Relaxed structures: TaW

Films of TaW with (100) faces were cut to different thicknesses. Each has the bulk's composition, and bare surfaces. The in-plane lattice was held at the bulk's, and all atoms relaxed.

TaW (Cmmm), relaxed in PBE (VASP):
{"group": "Cmmm", "cell": {"a": 3.241, "b": 4.628, "c": 4.544}, "sites": [["Ta", "2a", 0, 0, 0], ["W", "2c", 0, 0.5, 0.5]]}

The (100) surface of TaW (Cmmm), 4.9 Å film, relaxed in PBE (VASP):
6
Lattice="4.5442 0 0 0 4.6284 0 0 0 16.2411" pbc="T T F"
Ta 0 2.314 6.671
W 2.272 0 6.778
Ta 0 0 8.121
W 2.272 2.314 8.121
W 2.272 0 9.463
Ta 0 2.314 9.57

The (100) surface of TaW (Cmmm), 6.5 Å film, relaxed in PBE (VASP):
8
Lattice="4.5442 0 0 0 4.6284 0 0 0 17.8616" pbc="T T F"
Ta 0 2.314 6.568
W 2.272 0 6.732
W 2.272 2.314 8.027
Ta 0 0 8.099
W 2.272 0 9.835
Ta 0 2.314 9.763
W 2.272 2.314 11.13
Ta 0 0 11.294

The (100) surface of TaW (Cmmm), 8.1 Å film, relaxed in PBE (VASP):
10
Lattice="4.5442 0 0 0 4.6284 0 0 0 19.4821" pbc="T T F"
Ta 0 2.314 6.587
W 2.272 0 6.767
Ta 0 0 8.093
W 2.272 2.314 8.086
W 2.272 0 9.741
Ta 0 2.314 9.741
Ta 0 0 11.389
W 2.272 2.314 11.396
W 2.272 0 12.715
Ta 0 2.314 12.895

The (100) surface of TaW (Cmmm), 9.7 Å film, relaxed in PBE (VASP):
12
Lattice="4.5442 0 0 0 4.6284 0 0 0 21.1026" pbc="T T F"
Ta 0 2.314 6.56
W 2.272 0 6.742
Ta 0 0 8.114
W 2.272 2.314 8.075
W 2.272 0 9.743
Ta 0 2.314 9.705
Ta 0 0 11.398
W 2.272 2.314 11.36
W 2.272 0 13.028
Ta 0 2.314 12.989
W 2.272 2.314 14.361
Ta 0 0 14.543
